Relaxed structures: InAl3As4

In InAl3As4, every As atom was replaced by P or Sb. Each began in the structure of InAl3As4, and the atoms and the lattice relaxed within its symmetry.

InAl3Sb4 (R3m), relaxed in PBE (VASP):
{"group": "R3m", "cell": {"a": 4.475, "c": 43.884}, "sites": [["Al", "3a", 0, 0, 0.25], ["Al", "3a", 0, 0, 0.5019], ["Al", "3a", 0, 0, 0.9979], ["In", "3a", 0, 0, 0.7504], ["Sb", "3a", 0, 0, 0.0592], ["Sb", "3a", 0, 0, 0.3115], ["Sb", "3a", 0, 0, 0.5635], ["Sb", "3a", 0, 0, 0.8156]]}

InAl3P4 (R3m), held on the lattice of InAl3As4, relaxed in PBE (VASP):
{"group": "R3m", "cell": {"a": 4.13, "c": 40.542}, "sites": [["Al", "3a", 0, 0, 0.2502], ["Al", "3a", 0, 0, 0.5026], ["Al", "3a", 0, 0, 0.9976], ["In", "3a", 0, 0, 0.7499], ["P", "3a", 0, 0, 0.0583], ["P", "3a", 0, 0, 0.3113], ["P", "3a", 0, 0, 0.5637], ["P", "3a", 0, 0, 0.8164]]}
